Relaxed structures: K4ZnP2

In K4ZnP2, every Zn atom was replaced by Be or Hg. Each began in the structure of K4ZnP2, and the atoms and the lattice relaxed within its symmetry.

K4HgP2 (R-3m), relaxed in PBE (GPAW):
{"group": "R-3m", "cell": {"a": 5.688, "c": 27.287}, "sites": [["Hg", "3a", 0, 0, 0], ["K", "6c", 0, 0, 0.2073], ["K", "6c", 0, 0, 0.3916], ["P", "6c", 0, 0, 0.0888]]}
